Relaxed structures: GeSi3

One point defect at a time was put into strained GeSi3: Ge vacancy; Si-on-Ge antisite; Ge interstitial. The perfect cell has 32 atoms. Its lattice was held, and the atoms relaxed.

A neutral Ge vacancy in GeSi3 (Cmcm), under +2.4% of biaxial strain in the (010) plane, 32-atom cell, relaxed in PBEsol (GPAW):
{"group": "Fmm2", "cell": {"a": 7.949, "b": 15.893, "c": 21.578}, "sites": [["Ge", "4a", 0, 0, 0.4691], ["Ge", "8b", 0.25, 0.25, 0.0319], ["Ge", "8c", 0, 0.2498, 0.7189], ["Ge", "8d", 0.2495, 0, 0.7818], ["Si", "4a", 0, 0, 0.2178], ["Si", "4a", 0, 0, 0.7169], ["Si", "8b", 0.25, 0.25, 0.2843], ["Si", "8c", 0, 0.1216, 0.6534], ["Si", "8c", 0, 0.1229, 0.1553], ["Si", "8c", 0, 0.1229, 0.9111], ["Si", "8c", 0, 0.1265, 0.4054], ["Si", "8c", 0, 0.2496, 0.9681], ["Si", "8d", 0.2358, 0, 0.0252], ["Si", "16e", 0.2462, 0.1253, 0.8471], ["Si", "16e", 0.2467, 0.1205, 0.092]]}

A neutral Si-on-Ge antisite in GeSi3 (Cmcm), under +2.4% of biaxial strain in the (010) plane, 32-atom cell, relaxed in PBEsol (GPAW):
{"group": "Fmm2", "cell": {"a": 7.949, "b": 15.893, "c": 21.578}, "sites": [["Ge", "4a", 0, 0, 0.4687], ["Ge", "8b", 0.25, 0.25, 0.0313], ["Ge", "8c", 0, 0.25, 0.7188], ["Ge", "8d", 0.2498, 0, 0.2812], ["Si", "4a", 0, 0, 0.2172], ["Si", "4a", 0, 0, 0.7173], ["Si", "4a", 0, 0, 0.9688], ["Si", "8b", 0.25, 0.25, 0.283], ["Si", "8c", 0, 0.1231, 0.6552], ["Si", "8c", 0, 0.1234, 0.1555], ["Si", "8c", 0, 0.1246, 0.9066], ["Si", "8c", 0, 0.1269, 0.4055], ["Si", "8c", 0, 0.2495, 0.9673], ["Si", "8d", 0.2466, 0, 0.0317], ["Si", "16e", 0.2495, 0.1231, 0.0942], ["Si", "16e", 0.2495, 0.1263, 0.8448]]}

A neutral Ge interstitial in GeSi3 (Cmcm), under +2.4% of biaxial strain in the (010) plane, 32-atom cell, relaxed in PBEsol (GPAW):
{"group": "Fmm2", "cell": {"a": 7.949, "b": 15.893, "c": 21.578}, "sites": [["Ge", "4a", 0, 0, 0.4649], ["Ge", "8b", 0.25, 0.25, 0.0274], ["Ge", "8c", 0, 0.0815, 0.0035], ["Ge", "8c", 0, 0.2493, 0.2183], ["Ge", "8d", 0.2473, 0, 0.778], ["Si", "4a", 0, 0, 0.2158], ["Si", "4a", 0, 0, 0.7134], ["Si", "8b", 0.25, 0.25, 0.2813], ["Si", "8c", 0, 0.1231, 0.4019], ["Si", "8c", 0, 0.1234, 0.1546], ["Si", "8c", 0, 0.1258, 0.6545], ["Si", "8c", 0, 0.135, 0.8992], ["Si", "8c", 0, 0.244, 0.4625], ["Si", "8d", 0.2335, 0, 0.5354], ["Si", "16e", 0.2489, 0.1259, 0.3414], ["Si", "16e", 0.2499, 0.1261, 0.094]]}
